Relaxed structures: SnSi7Ge8

One point defect at a time was put into SnSi7Ge8: Sn-on-Si antisite (site 1 of 3); Ge vacancy (site 2 of 4); O interstitial. The perfect cell has 32 atoms. Its lattice was held, and the atoms relaxed.

SnSi7Ge8 (P3m1), relaxed in PBEsol (GPAW):
{"group": "P3m1", "cell": {"a": 7.919, "c": 6.534}, "sites": [["Ge", "1a", 0, 0, 0.5033], ["Ge", "1b", "1/3", "2/3", 0.9721], ["Ge", "3d", 0.3323, 0.1661, 0.0036], ["Ge", "3d", 0.5091, 0.0182, 0.5056], ["Si", "1a", 0, 0, 0.8767], ["Si", "3d", 0.333, 0.1665, 0.3756], ["Si", "3d", 0.5027, 0.0053, 0.8743], ["Sn", "1b", "1/3", "2/3", 0.3706]]}

A neutral Sn-on-Si antisite (site 1 of 3) in SnSi7Ge8 (P3m1), 32-atom cell, relaxed in r2SCAN (VASP):
{"group": "P3m1", "cell": {"a": 7.907, "c": 13.062}, "sites": [["Ge", "1a", 0, 0, 0.238], ["Ge", "1a", 0, 0, 0.7511], ["Ge", "1b", "1/3", "2/3", 0.4856], ["Ge", "1b", "1/3", "2/3", 0.9877], ["Ge", "3d", 0.3343, 0.1671, 0.0001], ["Ge", "3d", 0.3494, 0.1747, 0.5065], ["Ge", "3d", 0.5085, 0.017, 0.7543], ["Ge", "3d", 0.5097, 0.0195, 0.2533], ["Si", "1a", 0, 0, 0.9382], ["Si", "3d", 0.3359, 0.168, 0.6904], ["Si", "3d", 0.3365, 0.1683, 0.1848], ["Si", "3d", 0.5019, 0.0038, 0.9369], ["Si", "3d", 0.5034, 0.0069, 0.4375], ["Sn", "1a", 0, 0, 0.4363], ["Sn", "1b", "1/3", "2/3", 0.1868], ["Sn", "1b", "1/3", "2/3", 0.6845]]}

A neutral Sn-on-Si antisite (site 1 of 3) in SnSi7Ge8 (P3m1), 32-atom cell, relaxed in PBEsol (GPAW):
{"group": "P3m1", "cell": {"a": 7.919, "c": 13.069}, "sites": [["Ge", "1a", 0, 0, 0.2376], ["Ge", "1a", 0, 0, 0.7514], ["Ge", "1b", "1/3", "2/3", 0.4851], ["Ge", "1b", "1/3", "2/3", 0.9884], ["Ge", "3d", 0.3343, 0.1671, 0.9998], ["Ge", "3d", 0.3486, 0.1743, 0.5067], ["Ge", "3d", 0.5081, 0.0162, 0.7543], ["Ge", "3d", 0.5097, 0.0194, 0.2532], ["Si", "1a", 0, 0, 0.9385], ["Si", "3d", 0.3353, 0.1677, 0.6906], ["Si", "3d", 0.3364, 0.1682, 0.1846], ["Si", "3d", 0.5019, 0.0038, 0.9371], ["Si", "3d", 0.5036, 0.0071, 0.4376], ["Sn", "1a", 0, 0, 0.4358], ["Sn", "1b", "1/3", "2/3", 0.1874], ["Sn", "1b", "1/3", "2/3", 0.684]]}

A neutral Ge vacancy (site 2 of 4) in SnSi7Ge8 (P3m1), 32-atom cell, relaxed in r2SCAN (VASP):
31
Lattice="7.907 0 0 -3.9535 6.8477 0 0 0 13.0621" pbc="T T T"
Ge 1.981 1.172 0.078
Ge 3.929 4.546 0.078
Si 5.9 1.159 2.159
Si 1.96 1.144 2.493
Sn -0.028 4.581 2.464
Si 3.943 4.578 2.493
Ge 7.831 0.044 3.23
Ge 3.997 0.176 3.253
Ge 5.799 3.298 3.253
Ge 2.067 3.372 3.311
Si 3.967 0.049 5.682
Si 7.891 0.009 5.703
Si 1.999 3.411 5.711
Si 5.894 3.388 5.682
Ge -0.013 4.573 6.33
Ge 1.973 1.139 6.533
Ge 3.953 4.569 6.533
Ge 5.936 1.138 6.58
Si 2.001 1.138 8.976
Si 5.95 1.13 9.024
Si 3.969 4.546 8.976
Sn -0.017 4.575 8.954
Ge 2.082 3.363 9.814
Ge -3.91 6.823 9.837
Ge 3.959 0.129 9.903
Ge 5.821 3.354 9.903
Si 2.002 3.409 12.22
Si 3.929 0.03 12.307
Si 5.892 3.43 12.307
Si -3.816 6.768 12.255
Ge 0.013 4.558 12.932

A neutral Ge vacancy (site 2 of 4) in SnSi7Ge8 (P3m1), 32-atom cell, relaxed in PBEsol (GPAW):
31
Lattice="7.9193 0 0 -3.9597 6.8583 0 0 0 13.0685" pbc="T T T"
Ge 1.991 1.116 0.011
Ge 3.989 4.576 0.011
Si 5.847 1.197 1.91
Si 1.928 1.163 2.439
Sn -0.032 4.591 2.433
Si 3.916 4.607 2.439
Ge 7.785 0.078 3.15
Ge 3.991 0.204 3.198
Ge 5.779 3.3 3.198
Ge 2.064 3.381 3.33
Si 7.888 0.018 5.662
Si 3.981 0.056 5.651
Si 2.009 3.413 5.743
Si 5.901 3.383 5.651
Ge -0.023 4.585 6.352
Ge 1.975 1.123 6.544
Ge 3.975 4.587 6.544
Ge 5.944 1.141 6.576
Si 2.019 1.114 9.02
Si 5.983 1.118 9.016
Sn -0.04 4.595 9.008
Si 4.005 4.553 9.02
Ge 2.085 3.368 9.819
Ge -3.92 6.835 9.898
Ge 4.014 0.146 10.002
Ge 5.84 3.309 10.002
Si 2.043 3.393 12.247
Si 7.83 0.052 12.356
Si 4.148 0.102 12.473
Si 5.945 3.215 12.473
Ge 0.027 4.556 12.895

A neutral O interstitial in SnSi7Ge8 (P3m1), 32-atom cell, relaxed in r2SCAN (VASP):
33
Lattice="7.907 0 0 -3.9535 6.8477 0 0 0 13.0621" pbc="T T T"
Ge 1.883 1.104 -0.001
Ge 5.845 1.165 0.092
Ge 3.874 4.528 0.07
Si 1.937 1.128 2.443
Sn -0.054 4.587 2.403
Si 5.902 1.17 2.5
Si 3.895 4.553 2.483
Ge 3.931 0.141 3.299
Ge 2.017 3.356 3.284
Ge 5.778 3.389 3.336
Ge 3.924 6.842 3.313
Si 3.961 0.057 5.689
Si 1.973 3.446 5.675
Si 5.866 3.444 5.733
Si 0.021 0.028 5.762
Ge -0.028 4.596 6.36
Ge 2.016 1.198 6.518
Ge 5.948 1.17 6.543
Ge 3.899 4.59 6.58
Si 2.258 1.13 8.902
Si 6.087 1.284 8.955
Si 3.697 4.393 8.999
Sn -0.08 4.67 8.963
O -2.571 6.73 9.456
Ge 4.203 0.229 9.838
Ge 1.851 3.214 9.858
Ge 5.732 3.464 9.851
Ge 3.613 6.582 9.965
Si 3.911 0.061 12.224
Si 1.923 3.376 12.249
Si 5.836 3.416 12.252
Si 3.806 6.803 12.354
Ge -0.062 4.584 12.863

A neutral O interstitial in SnSi7Ge8 (P3m1), 32-atom cell, relaxed in PBEsol (GPAW):
33
Lattice="7.9193 0 0 -3.9597 6.8583 0 0 0 13.0685" pbc="T T T"
Ge 5.855 1.169 0.096
Ge 3.89 4.541 0.067
Si 1.937 1.125 2.439
Sn -0.061 4.606 2.401
Si 5.923 1.177 2.507
Si 3.893 4.557 2.484
Ge 3.94 0.148 3.3
Ge 2.002 3.36 3.28
Ge 5.788 3.403 3.34
Ge 3.932 6.846 3.314
Si 3.956 0.051 5.696
Si 5.867 3.447 5.743
Si 1.971 3.452 5.678
Si 0.015 0.025 5.762
Ge -0.034 4.598 6.372
Ge 2.007 1.2 6.524
Ge 5.948 1.166 6.538
Ge 3.898 4.598 6.584
Si 2.26 1.118 8.911
Si 6.147 1.313 8.944
Si 3.673 4.376 9.001
Sn -0.09 4.709 8.974
O -2.532 6.67 9.472
Ge 4.247 0.257 9.84
Ge 1.805 3.204 9.872
Ge 5.737 3.488 9.852
Ge 3.626 6.579 9.964
Si 3.92 0.069 12.227
Si 1.934 3.389 12.263
Si 5.851 3.421 12.258
Si 3.814 6.821 12.357
Ge -0.057 4.598 12.867
Ge 1.888 1.109 13.063
